Trigonal Hf2ZrS4Te2 from first principles

The starting structure is that of HfS2 (P-3m1), with 1/3 of the S replaced by Te and 1/3 of the Hf replaced by Zr in one ordered arrangement.

Method
VASP relaxed the cell in r2SCAN+D3(BJ), with PBE PAW potentials (S, Zr_sv, Te, Hf_pv), a 500 eV cutoff, Gaussian smearing of 0.1 eV. That geometry also served for the hybrid HSE06+D3(BJ) (VASP). A copy was also relaxed with rev-vdW-DF2 (VASP).

Computing times, on virtual CPUs of a shared Intel Xeon server
Method | k-points | One run
r2SCAN+D3(BJ) (VASP) | 10×10×2 | not given
r2SCAN+D3(BJ) (GPAW) | 10×10×2 | 9.7 min on 8 CPUs
rev-vdW-DF2 (VASP) | 10×10×2 | not given
r2SCAN (VASP) | 10×10×2 | not given
HSEsol (VASP) | 6×6×1 | not given
HSE06+D3(BJ) (VASP) | 10×10×2 | not given
One run is the wall time to compute the 9-atom cell from scratch, at fixed geometry with those k-points, plus any analysis of its bands, orbitals and charges, which differs between methods. HSE06+D3(BJ) (VASP) takes its exact exchange from every second k-point along each axis.

The formation energy's elemental references include the S8 molecule. HSE06+D3(BJ) tends to make a metal's bands too wide and its moments too large, so a GGA is often nearer to measurement. The density of states is a broadened average over interpolated bands, and can be 20% or more from the value at the Fermi level itself.

Structure
data_Hf2ZrS4Te2
_symmetry_space_group_name_H-M 'P3m1'
_symmetry_Int_Tables_number 156
_cell_length_a 3.733
_cell_length_b 3.733
_cell_length_c 18.636
_cell_angle_alpha 90
_cell_angle_beta 90
_cell_angle_gamma 120
loop_
_atom_site_label
_atom_site_fract_x
_atom_site_fract_y
_atom_site_fract_z
S1 0.6667 0.3333 0.2513
S2 0.3333 0.6667 0.0897
S3 0.3333 0.6667 0.3999
S4 0.3333 0.6667 0.7481
Zr1 0 0 0.676
Te1 0.6667 0.3333 0.572
Te2 0.6667 0.3333 0.9178
Hf1 0 0 0.0196
Hf2 0 0 0.3255

Properties
Formation energy (eV/atom): r2SCAN+D3(BJ) gives −1.577, rev-vdW-DF2 gives −1.421
Volume per atom (Å³): r2SCAN+D3(BJ) gives 24.99, rev-vdW-DF2 gives 24.58
Density of states at E_F (states/eV per atom): r2SCAN+D3(BJ) gives 0.20, HSE06+D3(BJ) gives 0.12, rev-vdW-DF2 gives 0.27

It has no band gap in r2SCAN+D3(BJ), and the states at the Fermi level are mainly Hf d and Zr d. It has none in HSE06+D3(BJ) either.